Computed properties of LiAu3O2 (R-3m)

LiAu3O2 was built from AgCu3O2 (R-3m; itself made from Cu2O by substitution) by replacing Ag by Li, then replacing Cu by Au.

VASP relaxed the cell in PBEsol, with PBE PAW potentials (Li_sv, O, Au), a 520 eV cutoff, Gaussian smearing of 0.1 eV. That geometry also served for the hybrid HSE06 (VASP). A copy was also relaxed with the machine-learned potential SevenNet-l3i5.

Computing times, on virtual CPUs of a shared server
Method | k-points | One run
PBEsol (VASP) | 8×8×8 | 68 s on 1 CPU
HSE06 (VASP) | 4×4×4 | 7.4 min on 2 CPUs
SevenNet-l3i5 | n/a | 1.1 s on 1 CPU
One run is the wall time to compute the 6-atom cell from scratch, at fixed geometry with those k-points, plus any analysis of its bands, orbitals and charges, which differs between methods.

{"space_group": "R-3m (No. 166, hexagonal axes)", "abc_angstrom": [6.591, 6.591, 7.569], "angles": [90, 90, 120], "sites": [["O", "6c", 0, 0, 0.2415], ["Au", "9e", 0, 0.5, 0], ["Li", "3a", 0, 0, 0]]}

Property | PBEsol | HSE06 | SevenNet-l3i5
Band gap (eV) | 0.93 | 1.97 | n/a
Formation energy (eV/atom) | −0.454 | n/a | −0.471
Volume per atom (Å³) | 15.82 | n/a | 16.27
Bulk modulus (GPa) | 94 | n/a | 63
Shear modulus (GPa) | 9 | n/a | 10
Debye temperature from elasticity (K) | 125 | n/a | 126
Highest TO phonon at Γ (cm⁻¹) | 729 | n/a | 658

In PBEsol the gap is nearly direct.

At 0 K, PBEsol finds it unstable, with imaginary vibration at the zone centre (down to 106i cm⁻¹).